Computed properties of Co2AlInO8 (P-1)

Co2AlInO8 was derived from IrInO4 (P21/c) by replacing 50% of the In by Al in an ordered pattern, then replacing Ir by Co.

Structure relaxed by r2SCAN in the program VASP. Relaxed separately: PBEsol (VASP) and the machine-learned potential PET-OMat-S.

Computing times, on virtual CPUs of a shared Intel Xeon server
Method | k-points | One run
r2SCAN (VASP) | 6×7×6 | not given
r2SCAN (GPAW) | 6×7×6 | 28 min on 8 CPUs
PBEsol (VASP) | 6×7×6 | not given
HSE06 (VASP) | 4×4×4 | not given
PET-OMat-S | n/a | under 1 s on 1 CPU
One run is the wall time to compute the 12-atom cell from scratch, at fixed geometry with those k-points, plus any analysis of its bands, orbitals and charges, which differs between methods.

The density of states is a broadened average over interpolated bands, and can be 20% or more from the value at the Fermi level itself. The spins were started parallel, and another order may lie lower.

data_Co2AlInO8
_symmetry_space_group_name_H-M 'P-1'
_symmetry_Int_Tables_number 2
_cell_length_a 4.555
_cell_length_b 5.177
_cell_length_c 5.285
_cell_angle_alpha 69.61
_cell_angle_beta 88.8
_cell_angle_gamma 89.32
loop_
_atom_site_label
_atom_site_fract_x
_atom_site_fract_y
_atom_site_fract_z
O1 0.1275 0.362 0.8506
O2 0.6825 0.1023 0.1705
O3 0.3075 0.3329 0.3905
O4 0.1988 0.8469 0.358
Al1 0 0 0
In1 0.5 0.5 0
Co1 0 0.5 0.5
Co2 0.5 0 0.5

Formation energy (eV/atom): r2SCAN gives −1.456, PBEsol gives −1.344
Spin moment per atom (μB): r2SCAN gives 0.33, PBEsol gives 0.33
Volume per atom (Å³): r2SCAN gives 9.73, PBEsol gives 9.63, PET-OMat-S gives 10.12
Bulk modulus (GPa): PET-OMat-S gives 165
Density of states within 0.4 eV of E_F (states/eV per atom): r2SCAN gives 0.35, PBEsol gives 0.52

It has no band gap in r2SCAN, and the states at the Fermi level are mainly O p and Co d. PBEsol+DMFT in the program w2dynamics has no result, as it moved more charge than its fixed density allows.

At 0 K, PET-OMat-S finds no imaginary vibration at the zone centre.